Crystal record: ZrV3C2N2 (Pmmm)

This crystal was modelled from ZrNb3C2N2 (Pmmm; itself made from NbN by substitution) by replacing Nb by V.

Our DFT code relaxed the cell in r2SCAN, with our DFT code's soft PAW datasets, plane waves to 500 eV, Gaussian smearing of 0.1 eV. That geometry also served for the hybrid HSE06 (our DFT code). A copy was also relaxed with PBEsol (our DFT code).

Computing times, on virtual CPUs of a shared AMD EPYC server
Method | k-points | One run
r2SCAN (our DFT code) | 11×8×6 | 38 s on 1 CPU
r2SCAN (VASP) | 11×8×6 | not given
PBEsol (our DFT code) | 11×8×6 | 29 s on 1 CPU
TM (VASP) | 11×8×6 | not given
r2SCAN (our DFT code, second run) | 11×8×6 | 26 s on 1 CPU
HSE06 (our DFT code) | 9×7×5 | 66 s on 2 CPUs
One run is the wall time to compute the 8-atom cell from scratch, at fixed geometry with those k-points, plus any analysis of its bands, orbitals and charges, which differs between methods.

A machine-learned potential finds that this structure, once disturbed, distorts and gains at least 5 meV per atom. The formation energy's elemental references include diamond-cubic C. HSE06 tends to make a metal's bands too wide and its moments too large, so a GGA is often nearer to measurement. The density of states is a broadened average over interpolated bands, and can be 20% or more from the value at the Fermi level itself.

{"space_group": "Pmmm (No. 47)", "abc_angstrom": [2.992, 4.349, 5.984], "angles": [90, 90, 90], "sites": [["C", "1a", 0, 0, 0], ["C", "1c", 0, 0, 0.5], ["N", "2t", 0.5, 0.5, 0.2321], ["Zr", "1g", 0, 0.5, 0.5], ["V", "2s", 0.5, 0, 0.2403], ["V", "1e", 0, 0.5, 0]]}

Property | Method and value
Formation energy (eV/atom) | r2SCAN gives −0.956, PBEsol gives −0.924
Volume per atom (Å³) | r2SCAN gives 9.73, PBEsol gives 9.52
Bulk modulus (GPa) | PBEsol gives 301
Density of states at E_F (states/eV per atom) | r2SCAN gives 0.58, HSE06 gives 0.41, PBEsol gives 0.58
Shear modulus (GPa) | PBEsol gives 186
Debye temperature from elasticity (K) | PBEsol gives 837

It has no band gap in r2SCAN, and the states at the Fermi level are mainly V d. It has none in HSE06 either.

At 0 K, PBEsol finds it unstable, with imaginary vibration at the zone centre (down to 62i cm⁻¹).